Ta3Al2C3Si2 (R3m)

This crystal was derived from Ta3Ti2C3Si2 (R3m; itself made from TaC by substitution) by replacing Ti by Al.

Structure relaxed by PBEsol in the program VASP. Relaxed separately: the machine-learned potential PET-OMAD-S.

Computing times, on virtual CPUs of a shared server
Method | k-points | One run
PBEsol (VASP) | 11×11×11 | 2.6 min on 4 CPUs
PET-OMAD-S | n/a | under 1 s on 1 CPU
One run is the wall time to compute the 10-atom cell from scratch, at fixed geometry with those k-points, plus any analysis of its bands, orbitals and charges, which differs between methods.

The density of states is a broadened average over interpolated bands, and can be 20% or more from the value at the Fermi level itself. The formation energy's elemental references include diamond-cubic C.

The crystal is trigonal (R3m). Its primitive cell in POSCAR format:
Ta3Al2C3Si2
1.0
1.5386 2.6649 0
-1.5386 2.6649 0
0 -1.7766 15.5539
C Si Al Ta
3 2 2 3
Direct
0.2938 0.2938 0.8813
0.9037 0.9037 0.7111
0.0979 0.0979 0.2938
0.5032 0.5032 0.5096
0.6978 0.6978 0.0933
0.2149 0.2149 0.6448
0.4094 0.4094 0.2282
0.9863 0.9863 0.9588
0.6001 0.6001 0.8003
0.793 0.793 0.3789

Formation energy (eV/atom): PBEsol gives −0.344, PET-OMAD-S gives −0.347
Volume per atom (Å³): PBEsol gives 12.75, PET-OMAD-S gives 12.71
Bulk modulus (GPa): PET-OMAD-S gives 178
Density of states at E_F (states/eV per atom): PBEsol gives 0.23

It has no band gap in PBEsol, and the states at the Fermi level are mainly Ta d.

At 0 K, PET-OMAD-S finds no imaginary vibration in a supercell of 40 atoms.